Relaxed structures: SnSe2

In strained SnSe2, one Sn atom in 9 was replaced by Fe, In or Hf. All runs used one cell of 27 atoms, in which the atoms and the lattice normal to the strained plane relaxed.

SnSe2 (P-3m1), under -1% of biaxial strain in the (0001) plane, relaxed in rev-vdW-DF2 (VASP):
{"group": "P-3m1", "cell": {"a": 3.803, "c": 6.158}, "sites": [["Se", "2d", "1/3", "2/3", 0.2626], ["Sn", "1a", 0, 0, 0]]}

Fe substituting for Sn in SnSe2 (P-3m1), under -1% of biaxial strain in the (0001) plane, 1 in 9, spin-polarized, relaxed in rev-vdW-DF2 (VASP):
{"group": "R-3m", "cell": {"a": 11.41, "c": 17.396}, "sites": [["Fe", "3a", 0, 0, 0], ["Se", "18h", 0.0988, 0.1976, 0.0827], ["Se", "18h", 0.1086, 0.5543, 0.0931], ["Se", "18h", 0.1097, 0.2194, 0.7601], ["Sn", "6c", 0, 0, 0.3342], ["Sn", "18f", 0, 0.3319, 0]]}

In substituting for Sn in SnSe2 (P-3m1), under -1% of biaxial strain in the (0001) plane, 1 in 9, relaxed in rev-vdW-DF2 (VASP):
{"group": "R-3m", "cell": {"a": 11.41, "c": 18.424}, "sites": [["In", "3a", 0, 0, 0], ["Se", "18h", 0.1077, 0.5538, 0.7553], ["Se", "18h", 0.1101, 0.555, 0.4224], ["Se", "18h", 0.1102, 0.2205, 0.4204], ["Sn", "6c", 0, 0, 0.3304], ["Sn", "18f", 0, 0.3318, 0]]}

Hf substituting for Sn in SnSe2 (P-3m1), under -1% of biaxial strain in the (0001) plane, 1 in 9, relaxed in rev-vdW-DF2 (VASP):
{"group": "R-3m", "cell": {"a": 11.41, "c": 18.518}, "sites": [["Hf", "3a", 0, 0, 0], ["Se", "18h", 0.1089, 0.2178, 0.0874], ["Se", "18h", 0.1101, 0.5551, 0.0877], ["Se", "18h", 0.1107, 0.5553, 0.4201], ["Sn", "6c", 0, 0, 0.3353], ["Sn", "18f", 0, 0.3324, 0]]}
